Relaxed structures: NaSn3

In NaSn3, a fraction x of the Sn atoms was replaced by Bi. Every composition used one cell of 8 atoms with 6 of these sites, and the atoms and the lattice relaxed.

NaSn3 (Pm-3m), relaxed in r2SCAN (VASP):
{"group": "Pm-3m", "cell": {"a": 4.712}, "sites": [["Na", "1a", 0, 0, 0], ["Sn", "3c", 0, 0.5, 0.5]]}

NaSn3 (Pm-3m), relaxed in revTPSS (VASP):
{"group": "Pm-3m", "cell": {"a": 4.684}, "sites": [["Na", "1a", 0, 0, 0], ["Sn", "3c", 0, 0.5, 0.5]]}

NaSn3 (Pm-3m), relaxed in WC (SIESTA):
{"group": "Pm-3m", "cell": {"a": 4.715}, "sites": [["Na", "1a", 0, 0, 0], ["Sn", "3c", 0, 0.5, 0.5]]}

Na2Sn5Bi (I4/mmm), unstable to distortion according to a learned potential, relaxed in PBEsol (VASP):
{"group": "I4/mmm", "cell": {"a": 6.644, "c": 9.507}, "sites": [["Bi", "2b", 0, 0, 0.5], ["Na", "4c", 0, 0.5, 0], ["Sn", "2a", 0, 0, 0], ["Sn", "8f", 0.25, 0.25, 0.25]]}

Na2Sn5Bi (I4/mmm), unstable to distortion according to a learned potential, relaxed in WC (SIESTA):
{"group": "I4/mmm", "cell": {"a": 6.692, "c": 9.625}, "sites": [["Bi", "2b", 0, 0, 0.5], ["Na", "4c", 0, 0.5, 0], ["Sn", "2a", 0, 0, 0], ["Sn", "8f", 0.25, 0.25, 0.25]]}

NaSnBi2 (P4/mmm), relaxed in r2SCAN (VASP):
{"group": "P4/mmm", "cell": {"a": 4.944, "c": 4.727}, "sites": [["Bi", "2e", 0, 0.5, 0.5], ["Na", "1a", 0, 0, 0], ["Sn", "1c", 0.5, 0.5, 0]]}

NaSnBi2 (P4/mmm), relaxed in PBEsol (VASP):
{"group": "P4/mmm", "cell": {"a": 4.893, "c": 4.701}, "sites": [["Bi", "2e", 0, 0.5, 0.5], ["Na", "1a", 0, 0, 0], ["Sn", "1c", 0.5, 0.5, 0]]}

NaSnBi2 (P4/mmm), relaxed in revTPSS (VASP):
{"group": "P4/mmm", "cell": {"a": 4.914, "c": 4.701}, "sites": [["Bi", "2e", 0, 0.5, 0.5], ["Na", "1a", 0, 0, 0], ["Sn", "1c", 0.5, 0.5, 0]]}

NaSnBi2 (P4/mmm), relaxed in WC (SIESTA):
{"group": "P4/mmm", "cell": {"a": 4.95, "c": 4.723}, "sites": [["Bi", "2e", 0, 0.5, 0.5], ["Na", "1a", 0, 0, 0], ["Sn", "1c", 0.5, 0.5, 0]]}

Na2SnBi5 (I4/mmm), relaxed in PBEsol (VASP):
{"group": "I4/mmm", "cell": {"a": 6.941, "c": 9.514}, "sites": [["Bi", "2a", 0, 0, 0], ["Bi", "8f", 0.25, 0.25, 0.25], ["Na", "4c", 0, 0.5, 0], ["Sn", "2b", 0, 0, 0.5]]}

Na2SnBi5 (I4/mmm), relaxed in WC (SIESTA):
{"group": "I4/mmm", "cell": {"a": 7.006, "c": 9.621}, "sites": [["Bi", "2a", 0, 0, 0], ["Bi", "8f", 0.25, 0.25, 0.25], ["Na", "4c", 0, 0.5, 0], ["Sn", "2b", 0, 0, 0.5]]}

NaBi3 (Pm-3m), relaxed in r2SCAN (VASP):
{"group": "Pm-3m", "cell": {"a": 4.932}, "sites": [["Bi", "3c", 0, 0.5, 0.5], ["Na", "1a", 0, 0, 0]]}

NaBi3 (Pm-3m), relaxed in revTPSS (VASP):
{"group": "Pm-3m", "cell": {"a": 4.898}, "sites": [["Bi", "3c", 0, 0.5, 0.5], ["Na", "1a", 0, 0, 0]]}

NaBi3 (Pm-3m), relaxed in WC (SIESTA):
{"group": "Pm-3m", "cell": {"a": 4.935}, "sites": [["Bi", "3c", 0, 0.5, 0.5], ["Na", "1a", 0, 0, 0]]}
